Relaxed structures: La5Sb3

One point defect at a time was put into La5Sb3: Sb vacancy; La vacancy (8-fold site); La interstitial. The perfect cell has 32 atoms. Its lattice was held, and the atoms relaxed.

A neutral Sb vacancy in La5Sb3 (P63/mcm), 32-atom cell, relaxed in r2SCAN:
{"group": "Amm2", "cell": {"a": 13.37, "b": 16.594, "c": 9.581}, "sites": [["La", "2a", 0, 0, 0.7468], ["La", "2b", 0.5, 0, 0.7425], ["La", "4c", 0.2585, 0, 0.2534], ["La", "4d", 0, 0.1263, 0.1311], ["La", "4e", 0.5, 0.1285, 0.1289], ["La", "8f", 0.128, 0.1672, 0.4995], ["La", "8f", 0.249, 0.1275, 0.8716], ["La", "8f", 0.3732, 0.1673, 0.4997], ["Sb", "2b", 0.5, 0, 0.3841], ["Sb", "4c", 0.2457, 0, 0.6139], ["Sb", "4d", 0, 0.1912, 0.8116], ["Sb", "4e", 0.5, 0.1902, 0.8088], ["Sb", "8f", 0.2491, 0.1909, 0.1911]]}

A neutral Sb vacancy in La5Sb3 (P63/mcm), 32-atom cell, relaxed in PBE:
{"group": "Amm2", "cell": {"a": 13.349, "b": 16.57, "c": 9.567}, "sites": [["La", "2a", 0, 0, 0.2515], ["La", "2b", 0.5, 0, 0.2575], ["La", "4c", 0.258, 0, 0.7472], ["La", "4d", 0, 0.1261, 0.8686], ["La", "4e", 0.5, 0.1285, 0.871], ["La", "8f", 0.1273, 0.1668, 0.5002], ["La", "8f", 0.2486, 0.1275, 0.1284], ["La", "8f", 0.3736, 0.1673, 0.5005], ["Sb", "2b", 0.5, 0, 0.6147], ["Sb", "4c", 0.2466, 0, 0.387], ["Sb", "4d", 0, 0.192, 0.189], ["Sb", "4e", 0.5, 0.1909, 0.1919], ["Sb", "8f", 0.249, 0.1918, 0.8084]]}

A neutral La vacancy (8-fold site) in La5Sb3 (P63/mcm), 32-atom cell, relaxed in r2SCAN:
{"group": "P312", "cell": {"a": 9.581, "c": 13.37}, "sites": [["La", "1b", 0, 0, 0.5], ["La", "1e", "2/3", "1/3", 0], ["La", "1f", "2/3", "1/3", 0.5], ["La", "2g", 0, 0, 0.2358], ["La", "2i", "2/3", "1/3", 0.2526], ["La", "6l", 0.0729, 0.4019, 0.8796], ["La", "6l", 0.0779, 0.4132, 0.3732], ["Sb", "6l", 0.3276, 0.048, 0.627], ["Sb", "6l", 0.3407, 0.0489, 0.1278]]}

A neutral La vacancy (8-fold site) in La5Sb3 (P63/mcm), 32-atom cell, relaxed in PBE:
{"group": "P312", "cell": {"a": 9.567, "c": 13.349}, "sites": [["La", "1c", "1/3", "2/3", 0], ["La", "1d", "1/3", "2/3", 0.5], ["La", "1f", "2/3", "1/3", 0.5], ["La", "2h", "1/3", "2/3", 0.2522], ["La", "2i", "2/3", "1/3", 0.2351], ["La", "6l", 0.0019, 0.2558, 0.3735], ["La", "6l", 0.2653, 0.004, 0.8796], ["Sb", "6l", 0.0071, 0.3831, 0.1277], ["Sb", "6l", 0.3881, 0.0056, 0.627]]}

A neutral La interstitial in La5Sb3 (P63/mcm), 32-atom cell, relaxed in r2SCAN (doubtful: the result may have an error that comes from the set-up or the analysis):
{"group": "P-62m", "cell": {"a": 9.581, "c": 13.37}, "sites": [["La", "1b", 0, 0, 0.5], ["La", "3f", 0, 0.2538, 0], ["La", "3g", 0, 0.3275, 0.5], ["La", "4h", "1/3", "2/3", 0.1263], ["La", "4h", "1/3", "2/3", 0.3649], ["La", "6i", 0, 0.7497, 0.2556], ["Sb", "3f", 0, 0.6194, 0], ["Sb", "3g", 0, 0.6587, 0.5], ["Sb", "6i", 0, 0.3876, 0.2454]]}

A neutral La interstitial in La5Sb3 (P63/mcm), 32-atom cell, relaxed in PBE (doubtful: the result may have an error that comes from the set-up or the analysis):
{"group": "P-62m", "cell": {"a": 9.567, "c": 13.349}, "sites": [["La", "1b", 0, 0, 0.5], ["La", "3f", 0, 0.2534, 0], ["La", "3g", 0, 0.3261, 0.5], ["La", "4h", "1/3", "2/3", 0.1255], ["La", "4h", "1/3", "2/3", 0.3666], ["La", "6i", 0, 0.7497, 0.2553], ["Sb", "3f", 0, 0.6177, 0], ["Sb", "3g", 0, 0.657, 0.5], ["Sb", "6i", 0, 0.3886, 0.2454]]}
